Ca2ZrPbO6 (R3)

The starting structure is a calculated one from the Alexandria database (agm004954003).

How was it computed?
Structure relaxed by PBEsol in a DFT program. Relaxed separately: the hybrid HSE06, the machine-learned potential SevenNet-l3i5 and r2SCAN.

Computing times, on virtual CPUs of a shared AMD EPYC server
Method | k-points | One run
PBEsol | 5×5×5 | 28 s on 1 CPU
r2SCAN | 5×5×5 | 22 s on 1 CPU
DSH | 3×3×3 | 63 s on 1 CPU
HSE06 | 3×3×3 | 63 s on 1 CPU
SevenNet-l3i5 | n/a | under 1 s on 1 CPU
One run is the wall time to compute the 10-atom cell from scratch, at fixed geometry with those k-points, plus any analysis of its bands, orbitals and charges, which differs between methods. One run of DSH leaves out the run for its permittivity. Semilocal runs correct the energies, forces and stresses of HSE06 for a coarse k-mesh, and a single run's time leaves them out.

Spin-orbit coupling is left out of the properties listed below, though the crystal holds Pb. The HSE06 k-mesh is coarse, which can put its gap about 0.05 eV off.

Where are the atoms?
data_Ca2ZrPbO6
_symmetry_space_group_name_H-M 'R3'
_symmetry_Int_Tables_number 146
_cell_length_a 5.684
_cell_length_b 5.684
_cell_length_c 14.528
_cell_angle_alpha 90
_cell_angle_beta 90
_cell_angle_gamma 120
loop_
_atom_site_label
_atom_site_fract_x
_atom_site_fract_y
_atom_site_fract_z
O1 0.3221 0.2681 0.1204
O2 0.0705 0.3625 0.2898
Ca1 0 0 0.9994
Ca2 0 0 0.4988
Zr1 0 0 0.7207
Pb1 0 0 0.2209

Ca has 6 O at 2.30 to 2.44 Å; Zr has 6 O at 2.04 to 2.16 Å; Pb has 6 O at 2.14 to 2.24 Å.

What is known of its stability?
At 0 K, PBEsol finds no imaginary vibration at the zone centre.

What does the calculation predict?
Property | PBEsol | HSE06 | SevenNet-l3i5 | r2SCAN
Band gap (eV) | 2.51 | 4.14 | n/a | 3.00
Formation energy (eV/atom) | −2.589 | −2.564 | −2.496 | −2.758
Volume per atom (Å³) | 13.55 | 13.56 | 14.18 | 13.66
Mean static permittivity | 18.9 | n/a | n/a | 17.9
Bulk modulus (GPa) | 136 | 144 | 122 | 141
Harmonic-mean electron mass (m_e) | 0.721 | 0.659 | n/a | 0.705
Harmonic-mean hole mass (m_e) | n/a | 2.29 | n/a | 2.38

In PBEsol the gap is indirect; the valence edge is mainly O p; the conduction edge is mainly O p and Pb s.